Relaxed structures: Al2InGaO6

In Al2InGaO6, one Al atom in 8 (site 2 of 2) was replaced by Mo or Sn. All runs used one cell of 40 atoms, in which the atoms and the lattice relaxed.

Al2InGaO6 (R3), relaxed in r2SCAN+rVV10:
{"group": "R3", "cell": {"a": 5.0, "c": 13.287}, "sites": [["Al", "3a", 0, 0, 0.1474], ["Al", "3a", 0, 0, 0.6514], ["Ga", "3a", 0, 0, 0.3573], ["In", "3a", 0, 0, 0.8689], ["O", "9b", 0.0102, 0.6422, 0.4105], ["O", "9b", 0.0185, 0.4036, 0.9146]]}

Mo substituting for Al (site 2 of 2) in Al2InGaO6 (R3), 1 in 8, spin-polarized, relaxed in r2SCAN:
{"group": "R3", "cell": {"a": 10.083, "c": 13.535}, "sites": [["Al", "3a", 0, 0, 0.3475], ["Al", "9b", 0.0017, 0.5002, 0.8533], ["Al", "9b", 0.1658, 0.3346, 0.6827], ["Ga", "3a", 0, 0, 0.6383], ["Ga", "9b", 0.1684, 0.8307, 0.9789], ["In", "3a", 0, 0, 0.1328], ["In", "9b", 0.005, 0.5032, 0.1342], ["Mo", "3a", 0, 0, 0.851], ["O", "9b", 0.003, 0.1808, 0.588], ["O", "9b", 0.0059, 0.6815, 0.5869], ["O", "9b", 0.0077, 0.309, 0.0887], ["O", "9b", 0.0107, 0.8097, 0.0842], ["O", "9b", 0.0136, 0.1608, 0.2566], ["O", "9b", 0.0202, 0.8586, 0.7442], ["O", "9b", 0.1643, 0.4802, 0.595], ["O", "9b", 0.1761, 0.1396, 0.4174]]}

Mo substituting for Al (site 2 of 2) in Al2InGaO6 (R3), 1 in 8, spin-polarized, relaxed in PBEsol:
{"group": "R3", "cell": {"a": 10.101, "c": 13.517}, "sites": [["Al", "3a", 0, 0, 0.3473], ["Al", "9b", 0.0016, 0.5003, 0.8532], ["Al", "9b", 0.1659, 0.3342, 0.6823], ["Ga", "3a", 0, 0, 0.638], ["Ga", "9b", 0.1683, 0.8308, 0.9783], ["In", "3a", 0, 0, 0.1317], ["In", "9b", 0.0047, 0.5028, 0.1333], ["Mo", "3a", 0, 0, 0.851], ["O", "9b", 0.0036, 0.1817, 0.5885], ["O", "9b", 0.0063, 0.6825, 0.5875], ["O", "9b", 0.0079, 0.3086, 0.0886], ["O", "9b", 0.0107, 0.8093, 0.0846], ["O", "9b", 0.0137, 0.1606, 0.2568], ["O", "9b", 0.0205, 0.8596, 0.7451], ["O", "9b", 0.1657, 0.4815, 0.5945], ["O", "9b", 0.1762, 0.1394, 0.418]]}

Mo substituting for Al (site 2 of 2) in Al2InGaO6 (R3), 1 in 8, spin-polarized, relaxed in r2SCAN+rVV10:
{"group": "R3", "cell": {"a": 10.067, "c": 13.486}, "sites": [["Al", "3a", 0, 0, 0.3476], ["Al", "9b", 0.0017, 0.5002, 0.8533], ["Al", "9b", 0.1658, 0.3345, 0.6826], ["Ga", "3a", 0, 0, 0.6381], ["Ga", "9b", 0.1685, 0.8307, 0.9786], ["In", "3a", 0, 0, 0.1324], ["In", "9b", 0.005, 0.5031, 0.1336], ["Mo", "3a", 0, 0, 0.8512], ["O", "9b", 0.003, 0.1809, 0.5882], ["O", "9b", 0.006, 0.6816, 0.587], ["O", "9b", 0.0076, 0.3085, 0.0889], ["O", "9b", 0.0106, 0.8095, 0.0843], ["O", "9b", 0.0138, 0.1609, 0.2568], ["O", "9b", 0.0203, 0.8586, 0.7443], ["O", "9b", 0.1642, 0.48, 0.5948], ["O", "9b", 0.1761, 0.1393, 0.4177]]}

Sn substituting for Al (site 2 of 2) in Al2InGaO6 (R3), 1 in 8, relaxed in r2SCAN:
{"group": "R3", "cell": {"a": 10.139, "c": 13.519}, "sites": [["Al", "3a", 0, 0, 0.347], ["Al", "9b", 0.0003, 0.4997, 0.3494], ["Al", "9b", 0.0023, 0.5006, 0.8539], ["Ga", "3a", 0, 0, 0.6367], ["Ga", "9b", 0.1686, 0.8291, 0.9795], ["In", "3a", 0, 0, 0.1322], ["In", "9b", 0.0096, 0.5047, 0.1305], ["O", "9b", 0.0038, 0.1821, 0.5888], ["O", "9b", 0.0058, 0.6828, 0.5878], ["O", "9b", 0.0073, 0.3064, 0.0877], ["O", "9b", 0.0102, 0.8081, 0.0838], ["O", "9b", 0.0148, 0.1612, 0.2573], ["O", "9b", 0.0196, 0.8603, 0.7466], ["O", "9b", 0.1638, 0.4806, 0.5923], ["O", "9b", 0.1756, 0.1358, 0.4183], ["Sn", "3a", 0, 0, 0.8559]]}

Sn substituting for Al (site 2 of 2) in Al2InGaO6 (R3), 1 in 8, relaxed in r2SCAN+rVV10:
{"group": "R3", "cell": {"a": 10.121, "c": 13.469}, "sites": [["Al", "3a", 0, 0, 0.3472], ["Al", "9b", 0.0004, 0.4999, 0.3494], ["Al", "9b", 0.0023, 0.5007, 0.8539], ["Ga", "3a", 0, 0, 0.6364], ["Ga", "9b", 0.1686, 0.8291, 0.9792], ["In", "3a", 0, 0, 0.1318], ["In", "9b", 0.0097, 0.5046, 0.1298], ["O", "9b", 0.0038, 0.1823, 0.589], ["O", "9b", 0.006, 0.683, 0.5879], ["O", "9b", 0.0072, 0.3059, 0.0879], ["O", "9b", 0.0101, 0.8078, 0.084], ["O", "9b", 0.015, 0.1613, 0.2576], ["O", "9b", 0.0197, 0.8605, 0.7468], ["O", "9b", 0.1638, 0.4806, 0.592], ["O", "9b", 0.1756, 0.1354, 0.4187], ["Sn", "3a", 0, 0, 0.856]]}
